Relaxed structures: Ba2LaFe3O9

Hydrostatic pressure was applied to Ba2LaFe3O9. The atoms and the lattice relaxed at each pressure.

Ba2LaFe3O9 (P-3m1), spin-polarized, relaxed in LDA (VASP):
{"group": "P-3m1", "cell": {"a": 5.425, "c": 6.612}, "sites": [["Ba", "2d", "1/3", "2/3", 0.6613], ["Fe", "1b", 0, 0, 0.5], ["Fe", "2d", "1/3", "2/3", 0.1649], ["La", "1a", 0, 0, 0], ["O", "3e", 0, 0.5, 0], ["O", "6i", 0.162, 0.324, 0.3218]]}

Ba2LaFe3O9 (P-3m1), at 2.5 GPa, spin-polarized, relaxed in LDA (VASP):
{"group": "P-3m1", "cell": {"a": 5.402, "c": 6.585}, "sites": [["Ba", "2d", "1/3", "2/3", 0.6612], ["Fe", "1b", 0, 0, 0.5], ["Fe", "2d", "1/3", "2/3", 0.165], ["La", "1a", 0, 0, 0], ["O", "3e", 0, 0.5, 0], ["O", "6i", 0.162, 0.3241, 0.3219]]}

Ba2LaFe3O9 (P-3m1), at 5 GPa, spin-polarized, relaxed in LDA (VASP):
{"group": "P-3m1", "cell": {"a": 5.38, "c": 6.56}, "sites": [["Ba", "2d", "1/3", "2/3", 0.6611], ["Fe", "1b", 0, 0, 0.5], ["Fe", "2d", "1/3", "2/3", 0.1651], ["La", "1a", 0, 0, 0], ["O", "3e", 0, 0.5, 0], ["O", "6i", 0.1621, 0.3242, 0.322]]}

Ba2LaFe3O9 (P-3m1), at 10 GPa, spin-polarized, relaxed in LDA (VASP):
{"group": "P-3m1", "cell": {"a": 5.34, "c": 6.513}, "sites": [["Ba", "2d", "1/3", "2/3", 0.6609], ["Fe", "1b", 0, 0, 0.5], ["Fe", "2d", "1/3", "2/3", 0.1652], ["La", "1a", 0, 0, 0], ["O", "3e", 0, 0.5, 0], ["O", "6i", 0.1622, 0.3243, 0.3221]]}
